Crystal record: Pd8CdAu7Bi2 (Cm)

This crystal was derived from Pd4Au4Bi (I4/mmm) by replacing 12.5% of the Au by Cd in an ordered pattern.

Method
We optimised the atoms and lattice with plane-wave PBEsol, keeping the symmetry. We then ran the hybrid HSE06 on the result. For comparison we relaxed it with the machine-learned potential MACE-MPA-0.

Computing times, on virtual CPUs of a shared AMD EPYC server
Method | k-points | One run
PBEsol | 8×8×6 | 6.6 min on 4 CPUs
r2SCAN | 8×8×6 | 3 min on 4 CPUs
HSE06 | 8×8×6 | 3.5 min on 16 CPUs
HISS | 8×8×6 | 3.9 min on 16 CPUs
MACE-MPA-0 | n/a | under 1 s on 1 CPU
One run is the wall time to compute the 18-atom cell from scratch, at fixed geometry with those k-points, plus any analysis of its bands, orbitals and charges, which differs between methods.

HSE06 tends to make a metal's bands too wide and its moments too large, so a GGA is often nearer to measurement. The density of states is a broadened average over interpolated bands, and can be 20% or more from the value at the Fermi level itself.

Structure
The crystal is monoclinic (Cm). Its primitive cell in POSCAR format:
Pd8CdAu7Bi2
1.0
4.3546 -4.3436 -1.9985
-4.3546 -4.3436 1.9985
0.0007 0 -7.9922
Pd Cd Au Bi
8 1 7 2
Direct
0.0011 0.3374 0.8329
0.0001 0.3405 0.3361
0.9996 0.6628 0.6683
0.003 0.6614 0.1623
0.3372 0.0004 0.6683
0.3386 0.997 0.1623
0.6626 0.9989 0.8329
0.6595 0.9999 0.3361
0.3381 0.6619 0.8306
0.3353 0.6647 0.3328
0.665 0.335 0.6674
0.6632 0.3368 0.1683
0.6656 0.6631 0.0006
0.6647 0.664 0.4985
0.3369 0.3344 0.0006
0.336 0.3353 0.4985
0.9917 0.0083 0.0055
0.0021 0.9979 0.4978

Properties
Method | Formation energy (eV/atom) | Volume per atom (Å³) | Bulk modulus (GPa) | Density of states within 0.4 eV of E_F (states/eV per atom)
PBEsol | −0.154 | 16.80 | n/a | 0.40
HSE06 | n/a | n/a | n/a | 0.30
MACE-MPA-0 | −0.153 | 17.88 | 121 | n/a

It has no band gap in PBEsol. It has none in HSE06 or HISS either.

Stability
At 0 K, MACE-MPA-0 finds no imaginary vibration in a supercell of 72 atoms. Its PBEsol energy of mixing from Pd4Au4Bi and Pd4Cd4Bi in the I4/mmm structure is −14 meV/atom.